Relaxed structures: SnGeSi6

Hydrostatic pressure was applied to SnGeSi6. The atoms and the lattice relaxed at each pressure.

SnGeSi6 (R3m), relaxed in PBE (VASP):
{"group": "R3m", "cell": {"a": 7.987, "c": 9.755}, "sites": [["Ge", "3a", 0, 0, 0.0119], ["Si", "9b", 0.016, 0.508, 0.9963], ["Si", "9b", 0.1686, 0.3372, 0.0842], ["Sn", "3a", 0, 0, 0.7468]]}

SnGeSi6 (R3m), relaxed in LDA (GPAW):
{"group": "R3m", "cell": {"a": 7.872, "c": 9.61}, "sites": [["Ge", "3a", 0, 0, 0.0112], ["Si", "9b", 0.0156, 0.5078, 0.9965], ["Si", "9b", 0.1683, 0.3367, 0.0841], ["Sn", "3a", 0, 0, 0.747]]}

SnGeSi6 (R3m), at 1 GPa, relaxed in PBE (VASP):
{"group": "R3m", "cell": {"a": 7.953, "c": 9.713}, "sites": [["Ge", "3a", 0, 0, 0.012], ["Si", "9b", 0.0162, 0.5081, 0.9962], ["Si", "9b", 0.1686, 0.3371, 0.0842], ["Sn", "3a", 0, 0, 0.7468]]}

SnGeSi6 (R3m), at 1 GPa, relaxed in LDA (CP2K):
{"group": "R3m", "cell": {"a": 7.81, "c": 9.543}, "sites": [["Ge", "3a", 0, 0, 0.0107], ["Si", "9b", 0.015, 0.5075, 0.9966], ["Si", "9b", 0.1681, 0.3361, 0.0841], ["Sn", "3a", 0, 0, 0.7473]]}

SnGeSi6 (R3m), at 2 GPa, relaxed in PBE (VASP):
{"group": "R3m", "cell": {"a": 7.921, "c": 9.673}, "sites": [["Ge", "3a", 0, 0, 0.0121], ["Si", "9b", 0.0163, 0.5082, 0.9962], ["Si", "9b", 0.1685, 0.3371, 0.0842], ["Sn", "3a", 0, 0, 0.7467]]}

SnGeSi6 (R3m), at 2 GPa, relaxed in LDA (CP2K):
{"group": "R3m", "cell": {"a": 7.781, "c": 9.508}, "sites": [["Ge", "3a", 0, 0, 0.0108], ["Si", "9b", 0.0152, 0.5076, 0.9966], ["Si", "9b", 0.168, 0.3361, 0.0841], ["Sn", "3a", 0, 0, 0.7473]]}

SnGeSi6 (R3m), at 3 GPa, relaxed in PBE (VASP):
{"group": "R3m", "cell": {"a": 7.891, "c": 9.634}, "sites": [["Ge", "3a", 0, 0, 0.0118], ["Si", "9b", 0.0167, 0.5083, 0.9963], ["Si", "9b", 0.1684, 0.3368, 0.0843], ["Sn", "3a", 0, 0, 0.7462]]}

SnGeSi6 (R3m), at 3 GPa, relaxed in LDA (GPAW):
{"group": "R3m", "cell": {"a": 7.787, "c": 9.502}, "sites": [["Ge", "3a", 0, 0, 0.0113], ["Si", "9b", 0.0161, 0.508, 0.9965], ["Si", "9b", 0.1683, 0.3365, 0.0842], ["Sn", "3a", 0, 0, 0.7466]]}

SnGeSi6 (R3m), at 3 GPa, relaxed in r2SCAN (GPAW):
{"group": "R3m", "cell": {"a": 7.854, "c": 9.595}, "sites": [["Ge", "3a", 0, 0, 0.0112], ["Si", "9b", 0.0158, 0.5079, 0.9964], ["Si", "9b", 0.1683, 0.3365, 0.0842], ["Sn", "3a", 0, 0, 0.7471]]}
